Relaxed structures: CdTe

In CdTe, a fraction x of the Cd atoms was replaced by Zn. Every composition used one cell of 8 atoms with 4 of these sites, and the atoms and the lattice relaxed.

ZnCd3Te4 (P-43m), relaxed in LDA:
{"group": "P-43m", "cell": {"a": 6.304}, "sites": [["Cd", "3c", 0, 0.5, 0.5], ["Te", "4e", 0.2396, 0.2396, 0.2396], ["Zn", "1a", 0, 0, 0]]}
